Cs2U2HfTiTe10 (P2/m)

Cs2U2HfTiTe10 was built from CsUTiTe5 (Pmma) by replacing 50% of the Ti by Hf in an ordered pattern.

Method
The geometry is from PBEsol (VASP, 450 eV cutoff) under symmetry constraints. Single-point runs followed with the hybrid HSE06 (our DFT code).

Computing times, on virtual CPUs of a shared AMD EPYC server
Method | k-points | One run
PBEsol (VASP) | 5×4×3 | not given
r2SCAN (our DFT code) | 5×4×3 | 89 s on 8 CPUs
MVS (VASP) | 5×4×3 | not given
HSE06 (our DFT code) | 5×4×3 | 77 min on 16 CPUs
One run is the wall time to compute the 16-atom cell from scratch, at fixed geometry with those k-points, plus any analysis of its bands, orbitals and charges, which differs between methods.

In compounds of U, Np and Pu the orbital moment opposes the spin and is usually the larger, so a spin moment doesn't compare with a measured moment. Several 5f metals to which DFT gives moments, such as δ-Pu and UAl2, really have no magnetic order. Spin-orbit coupling is strong in a 5f shell, and a method leaves it out unless its name or settings say otherwise. Spin-orbit coupling splits 5f bands by about 1 eV, so the gaps, masses and densities of states of a method without it are rough. PBEsol: Without a Hubbard U, the 5f levels lie too near the Fermi level, and PBEsol's volumes for magnetic 5f compounds are typically 4 to 5% below the measured ones. HSE06: A partly filled 5f shell can settle in one of several states, which need not be the lowest, nor the same in every cell. HSE06 tends to make a metal's bands too wide and its moments too large, so a GGA is often nearer to measurement. The density of states is a broadened average over interpolated bands, and can be 20% or more from the value at the Fermi level itself. Bulk Cs2U2HfTiTe10 was computed with parallel spins. At its relaxed geometry under PBEsol, one antiparallel start ends about 75 meV per magnetic atom higher, and no other order was tried. The k-mesh alone can make changes of about 3% in the density of states, so its trend here is hardly resolved.

Structure
data_Cs2U2HfTiTe10
_symmetry_space_group_name_H-M 'P2/m'
_symmetry_Int_Tables_number 10
_cell_length_a 6.124
_cell_length_b 8.318
_cell_length_c 10.183
_cell_angle_alpha 90
_cell_angle_beta 90.05
_cell_angle_gamma 90
loop_
_atom_site_label
_atom_site_fract_x
_atom_site_fract_y
_atom_site_fract_z
Hf1 0 0 0
Ti1 0.5 0 0
Te1 0 0.2445 0.5
Te2 0.2587 0.25 0.1138
Te3 0.7455 0 0.2332
Te4 0.5 0.2452 0.5
Cs1 0.7568 0.5 0.2155
U1 0.2502 0 0.3292

Stability
At 0 K, the machine-learned potential PET-OMat-S finds no imaginary vibration in a supercell of 64 atoms.

Properties
Method | Formation energy (eV/atom) | Spin moment per atom (μB) | Volume per atom (Å³) | Density of states within 0.4 eV of E_F (states/eV per atom)
PBEsol | −0.771 | 0.23 | 32.42 | 0.88
HSE06 | n/a | 0.26 | n/a | 0.23

It has no band gap in PBEsol, and the states at the Fermi level are mainly U f. It has none in HSE06 either. The machine-learned potential PET-OMat-S disagrees on the volume per atom, giving 35.96 Å³. r2SCAN in our DFT code disagrees on the formation energy, giving −1.055 eV/atom.